Relaxed structures: As2Te3

In As2Te3, one Te atom in 18 (site 3 of 3) was replaced by Co, Au or Pb. All runs used one cell of 30 atoms, in which the atoms and the lattice relaxed.

As2Te3 (C2/m), relaxed in r2SCAN+rVV10 (our DFT code):
{"group": "C2/m", "cell": {"a": 14.649, "b": 4.019, "c": 9.999, "beta": 94.6}, "sites": [["As", "4i", 0.1177, 0, 0.4378], ["As", "4i", 0.2051, 0.5, 0.1416], ["Te", "4i", 0.0353, 0.5, 0.2869], ["Te", "4i", 0.1282, 0, 0.9688], ["Te", "4i", 0.2219, 0.5, 0.6642]]}

Co substituting for Te (site 3 of 3) in As2Te3 (C2/m), 1 in 18, relaxed in r2SCAN+rVV10 (our DFT code):
30
Lattice="6.6165 5.965 -0.3715 -6.6165 5.965 0.3715 -1.267 0 10.4649" pbc="T T T"
Te 5.01 5.965 0.13
Te -1.62 3.89 0.449
Te -1.62 8.04 0.449
As 2.465 5.965 1.106
As -4.064 4.168 1.643
As -4.064 7.762 1.643
Te -0.163 5.965 2.845
Te -0.243 1.964 2.938
Te -0.243 9.966 2.938
Te 3.281 3.932 3.499
Te 3.281 7.998 3.499
Te -3.491 5.965 3.563
As 0.763 4.039 4.479
As 0.763 7.891 4.479
As -6.65 5.965 5.126
As 4.184 5.965 5.122
As -1.653 4.363 6.564
As -1.653 7.567 6.564
Te 1.47 5.965 6.873
Te -4.29 4.08 7.099
Te -4.29 7.85 7.099
Te -1.12 1.937 7.499
Te -1.12 9.994 7.499
Co -0.8 5.965 8.086
As 2.828 3.963 8.489
As 2.828 7.967 8.489
As -2.965 5.965 9.031
Te 0.225 4.165 9.697
Te 0.225 7.765 9.697
Te -6.278 5.965 10.38

Co substituting for Te (site 3 of 3) in As2Te3 (C2/m), 1 in 18, relaxed in rVV10 (our DFT code):
30
Lattice="6.7136 6.1422 -0.4182 -6.7136 6.1422 0.4182 -1.3517 0 10.6025" pbc="T T T"
Te 5.08 6.142 0.066
Te -1.669 4.016 0.448
Te -1.669 8.269 0.448
As 2.512 6.142 1.225
As -4.159 4.298 1.714
As -4.159 7.986 1.714
Te -0.262 2.03 2.949
Te -0.18 6.142 2.871
Te -0.262 10.255 2.949
Te 3.319 4.067 3.515
Te 3.319 8.218 3.515
Te -3.502 6.142 3.665
As 0.744 4.147 4.546
As 0.744 8.138 4.546
As -6.658 6.142 5.193
As 4.334 6.142 5.237
As -1.731 4.505 6.636
As -1.731 7.78 6.636
Te 1.431 6.142 6.931
Te -4.458 4.159 7.137
Te -4.458 8.125 7.137
Te -1.146 2.011 7.606
Te -1.146 10.273 7.606
Co -0.894 6.142 8.178
As 2.776 4.084 8.622
As 2.776 8.201 8.622
As -3.103 6.142 9.122
Te 0.161 4.3 9.835
Te 0.161 7.985 9.835
Te -6.447 6.142 10.534

Co substituting for Te (site 3 of 3) in As2Te3 (C2/m), 1 in 18, relaxed in BEEF-vdW (VASP):
30
Lattice="6.7765 6.0305 -0.3564 -6.7765 6.0305 0.3564 -1.2443 0 10.9878" pbc="T T T"
Te 5.07 6.03 0.049
Te -1.682 3.901 0.442
Te -1.682 8.16 0.442
As 2.49 6.03 0.944
As -4.14 4.19 1.6
As -4.14 7.871 1.6
Te -0.143 6.03 3.061
Te -0.223 1.986 3.197
Te -0.223 10.075 3.197
Te -3.595 6.03 3.549
Te 3.389 3.919 3.79
Te 3.389 8.142 3.79
As 0.8 4.076 4.697
As 0.8 7.985 4.697
As -6.842 6.03 5.408
As 4.226 6.03 5.363
As -1.619 4.427 6.95
As -1.619 7.634 6.95
Te 1.558 6.03 7.296
Te -4.28 4.173 7.508
Te -4.28 7.888 7.508
Te -1.158 1.949 7.911
Te -1.158 10.112 7.911
Co -0.763 6.03 8.512
As 2.986 4.013 8.94
As 2.986 8.048 8.94
As -2.98 6.03 9.408
Te 0.263 4.209 10.138
Te 0.263 7.852 10.138
Te -6.359 6.03 10.882

Au substituting for Te (site 3 of 3) in As2Te3 (C2/m), 1 in 18, relaxed in r2SCAN+rVV10 (our DFT code):
30
Lattice="7.063 6.0603 -0.1494 -7.063 6.0603 0.1494 -1.0654 0 9.9907" pbc="T T T"
Te 5.183 6.06 0.182
Te -1.877 3.962 0.407
Te -1.877 8.159 0.407
As 2.636 6.06 1.281
As -4.338 4.067 1.531
As -4.338 8.054 1.531
Te 0.057 6.06 2.721
Te 0.064 1.981 2.807
Te 0.064 10.139 2.807
Te 3.549 4.024 3.266
Te 3.549 8.096 3.266
Te -3.484 6.06 3.361
As 1.1 4.04 4.256
As 1.1 8.08 4.256
As -5.906 6.06 4.477
As 4.79 6.06 5.457
As -1.899 4.23 6.027
As -1.899 7.89 6.027
Te 2.348 6.06 6.457
Te -4.472 4.101 6.611
Te -4.472 8.02 6.611
Te -1.176 1.964 7.211
Te -1.176 10.157 7.211
Au -0.865 6.06 7.612
As 3.196 4.079 8.449
As 3.196 8.042 8.449
As -3.885 6.06 8.619
Te 0.582 4.154 9.422
Te 0.582 7.967 9.422
Te -6.31 6.06 9.721

Au substituting for Te (site 3 of 3) in As2Te3 (C2/m), 1 in 18, relaxed in rVV10 (our DFT code):
30
Lattice="7.0667 6.2262 -0.2401 -7.0667 6.2262 0.2401 -1.1893 0 10.2232" pbc="T T T"
Te 5.242 6.226 0.139
Te -1.853 4.084 0.452
Te -1.853 8.369 0.452
As 2.632 6.226 1.296
As -4.364 4.178 1.623
As -4.364 8.275 1.623
Te 0.004 6.226 2.758
Te -0.011 2.042 2.853
Te -0.011 10.41 2.853
Te 3.548 4.124 3.336
Te 3.548 8.329 3.336
Te -3.484 6.226 3.521
As 1.034 4.147 4.352
As 1.034 8.305 4.352
As -5.976 6.226 4.649
As 4.749 6.226 5.523
As -2.004 4.331 6.12
As -2.004 8.121 6.12
Te 2.244 6.226 6.556
Te -4.619 4.205 6.81
Te -4.619 8.247 6.81
Te -1.21 2.038 7.377
Te -1.21 10.415 7.377
Au -0.962 6.226 7.721
As 3.116 4.188 8.612
As 3.116 8.264 8.612
As -3.995 6.226 8.859
Te 0.453 4.279 9.623
Te 0.453 8.173 9.623
Te -6.474 6.226 10.006

Pb substituting for Te (site 3 of 3) in As2Te3 (C2/m), 1 in 18, relaxed in r2SCAN+rVV10 (our DFT code):
30
Lattice="7.2933 6.0678 0.1214 -7.2933 6.0678 -0.1214 -0.7116 0 10.0488" pbc="T T T"
Te -1.833 3.962 0.244
Te -1.833 8.173 0.244
Te 5.363 6.068 0.347
As -4.328 4.053 1.374
As -4.328 8.083 1.374
As 2.821 6.068 1.455
Te 0.212 6.068 2.777
Te 0.285 1.959 2.857
Te 0.285 10.177 2.857
Te -3.448 6.068 3.233
Te 3.713 4.053 3.355
Te 3.713 8.082 3.355
As 1.26 4.058 4.292
As -5.881 6.068 4.25
As 1.26 8.077 4.292
As 5.224 6.068 5.753
As -1.847 4.074 5.866
As -1.847 8.062 5.866
Te -4.397 4.009 6.499
Te -4.397 8.127 6.499
Te 2.761 6.068 6.705
Te -0.974 1.952 7.16
Te -0.974 10.183 7.16
Pb -1.028 6.068 7.984
As -4.046 6.068 8.223
As 3.716 4.067 8.737
As 3.716 8.068 8.737
Te -6.207 6.068 9.684
Te 1.182 3.999 9.777
Te 1.182 8.137 9.777

Pb substituting for Te (site 3 of 3) in As2Te3 (C2/m), 1 in 18, relaxed in rVV10 (our DFT code):
30
Lattice="7.1528 6.2504 -0.1253 -7.1528 6.2504 0.1253 -1.0407 0 10.2203" pbc="T T T"
Te 5.306 6.25 0.246
Te -1.826 4.16 0.351
Te -1.826 8.34 0.351
As 2.731 6.25 1.439
As -4.413 4.176 1.574
As -4.413 8.324 1.574
Te 0.122 2.066 2.851
Te 0.066 6.25 2.877
Te 0.122 10.435 2.851
Te 3.654 4.203 3.32
Te 3.654 8.298 3.32
Te -3.476 6.25 3.524
As 1.181 4.168 4.435
As 1.181 8.332 4.435
As -5.976 6.25 4.569
As 4.958 6.25 5.654
As -2.078 4.094 5.828
As -2.078 8.407 5.828
Te -4.625 4.171 6.733
Te 2.304 6.25 6.666
Te -4.625 8.33 6.733
Te -1.132 2.016 7.31
Te -1.132 10.484 7.31
Pb -0.975 6.25 7.579
As 3.273 4.15 8.714
As 3.273 8.351 8.714
As -3.894 6.25 8.898
Te 0.734 4.122 9.816
Te 0.734 8.379 9.816
Te -6.438 6.25 9.986

Pb substituting for Te (site 3 of 3) in As2Te3 (C2/m), 1 in 18, relaxed in BEEF-vdW (VASP):
30
Lattice="7.505 6.1738 0.1133 -7.505 6.1738 -0.1133 -0.7489 0 10.3803" pbc="T T T"
Te -1.902 4.007 0.253
Te 5.491 6.174 0.343
Te -1.902 8.341 0.253
As -4.434 4.121 1.403
As -4.434 8.227 1.403
As 2.915 6.174 1.485
Te 0.339 1.994 2.941
Te 0.269 6.174 2.86
Te 0.339 10.354 2.941
Te -3.547 6.174 3.295
Te 3.825 4.114 3.42
Te 3.825 8.233 3.42
As -6.009 6.174 4.344
As 1.349 4.127 4.385
As 1.349 8.22 4.385
As 5.345 6.174 5.976
As -1.975 4.146 6.115
As -1.975 8.202 6.115
Te -4.559 4.072 6.752
Te -4.559 8.276 6.752
Te 2.851 6.174 6.924
Te -1.062 1.993 7.413
Te -1.062 10.355 7.413
Pb -1.137 6.174 8.306
As -4.234 6.174 8.474
As 3.797 4.149 9.046
As 3.797 8.199 9.046
Te -6.394 6.174 10.013
Te 1.23 4.083 10.112
Te 1.23 8.264 10.112
